Relaxed structures: V3Co

In V3Co, one Co atom in 8 was replaced by Sb or Au. All runs used one cell of 32 atoms, in which the atoms and the lattice relaxed.

V3Co (Pm-3n), relaxed in vdW-DF3-opt2 (Quantum ESPRESSO):
{"group": "Pm-3n", "cell": {"a": 4.608}, "sites": [["Co", "2a", 0, 0, 0], ["V", "6d", 0, 0.25, 0.5]]}

Sb substituting for Co in V3Co (Pm-3n), 1 in 8, relaxed in r2SCAN (our DFT code):
{"group": "Im-3", "cell": {"a": 9.314}, "sites": [["Co", "6b", 0, 0, 0.5], ["Co", "8c", 0.25, 0.25, 0.25], ["Sb", "2a", 0, 0, 0], ["V", "24g", 0, 0.1302, 0.2575], ["V", "24g", 0, 0.3771, 0.2504]]}

Sb substituting for Co in V3Co (Pm-3n), 1 in 8, relaxed in PBEsol (our DFT code):
{"group": "Im-3", "cell": {"a": 9.261}, "sites": [["Co", "6b", 0, 0, 0.5], ["Co", "8c", 0.25, 0.25, 0.25], ["Sb", "2a", 0, 0, 0], ["V", "24g", 0, 0.1301, 0.2578], ["V", "24g", 0, 0.3767, 0.2505]]}

Sb substituting for Co in V3Co (Pm-3n), 1 in 8, relaxed in vdW-DF3-opt2 (Quantum ESPRESSO):
{"group": "Im-3", "cell": {"a": 9.298}, "sites": [["Co", "6b", 0, 0, 0.5], ["Co", "8c", 0.25, 0.25, 0.25], ["Sb", "2a", 0, 0, 0], ["V", "24g", 0, 0.1301, 0.2582], ["V", "24g", 0, 0.3767, 0.2505]]}

Sb substituting for Co in V3Co (Pm-3n), 1 in 8, relaxed in HSE06 (our DFT code):
{"group": "Im-3", "cell": {"a": 9.257}, "sites": [["Co", "6b", 0, 0, 0.5], ["Co", "8c", 0.25, 0.25, 0.25], ["Sb", "2a", 0, 0, 0], ["V", "24g", 0, 0.1306, 0.2564], ["V", "24g", 0, 0.3778, 0.2509]]}

Au substituting for Co in V3Co (Pm-3n), 1 in 8, relaxed in r2SCAN (our DFT code):
{"group": "Im-3", "cell": {"a": 9.292}, "sites": [["Au", "2a", 0, 0, 0], ["Co", "6b", 0, 0, 0.5], ["Co", "8c", 0.25, 0.25, 0.25], ["V", "24g", 0, 0.1266, 0.2581], ["V", "24g", 0, 0.3747, 0.25]]}

Au substituting for Co in V3Co (Pm-3n), 1 in 8, relaxed in PBEsol (our DFT code):
{"group": "Im-3", "cell": {"a": 9.24}, "sites": [["Au", "2a", 0, 0, 0], ["Co", "6b", 0, 0, 0.5], ["Co", "8c", 0.25, 0.25, 0.25], ["V", "24g", 0, 0.1267, 0.258], ["V", "24g", 0, 0.3748, 0.2499]]}

Au substituting for Co in V3Co (Pm-3n), 1 in 8, relaxed in vdW-DF3-opt2 (Quantum ESPRESSO):
{"group": "Im-3", "cell": {"a": 9.276}, "sites": [["Au", "2a", 0, 0, 0], ["Co", "6b", 0, 0, 0.5], ["Co", "8c", 0.25, 0.25, 0.25], ["V", "24g", 0, 0.1267, 0.2583], ["V", "24g", 0, 0.3747, 0.2498]]}

Au substituting for Co in V3Co (Pm-3n), 1 in 8, relaxed in HSE06 (our DFT code):
{"group": "Im-3", "cell": {"a": 9.237}, "sites": [["Au", "2a", 0, 0, 0], ["Co", "6b", 0, 0, 0.5], ["Co", "8c", 0.25, 0.25, 0.25], ["V", "24g", 0, 0.1262, 0.2585], ["V", "24g", 0, 0.3743, 0.2503]]}
